Relaxed structures: Zn2SiO4

In Zn2SiO4, every Si atom was replaced by Ge or Sn. Each began in the structure of Zn2SiO4, and the atoms and the lattice relaxed within its symmetry.

Zn2SiO4 (I-42m), relaxed in vdW-DF (SIESTA):
{"group": "I-42m", "cell": {"a": 4.858, "c": 7.722}, "sites": [["O", "8i", 0.2028, 0.2028, 0.8815], ["Si", "2a", 0, 0, 0], ["Zn", "4d", 0, 0.5, 0.25]]}

Zn2GeO4 (I-42m), relaxed in vdW-DF (SIESTA):
{"group": "I-42m", "cell": {"a": 4.842, "c": 8.322}, "sites": [["Ge", "2a", 0, 0, 0], ["O", "8i", 0.2192, 0.2192, 0.8773], ["Zn", "4d", 0, 0.5, 0.25]]}

Zn2SnO4 (I-42m), relaxed in vdW-DF (SIESTA):
{"group": "I-42m", "cell": {"a": 4.641, "c": 9.812}, "sites": [["O", "8i", 0.241, 0.241, 0.8699], ["Sn", "2a", 0, 0, 0], ["Zn", "4d", 0, 0.5, 0.25]]}

Zn2GeO4 (I-42m), held on the lattice of Zn2SiO4, relaxed in vdW-DF (SIESTA):
{"group": "I-42m", "cell": {"a": 4.859, "c": 7.717}, "sites": [["Ge", "2a", 0, 0, 0], ["O", "8i", 0.2249, 0.2249, 0.8799], ["Zn", "4d", 0, 0.5, 0.25]]}
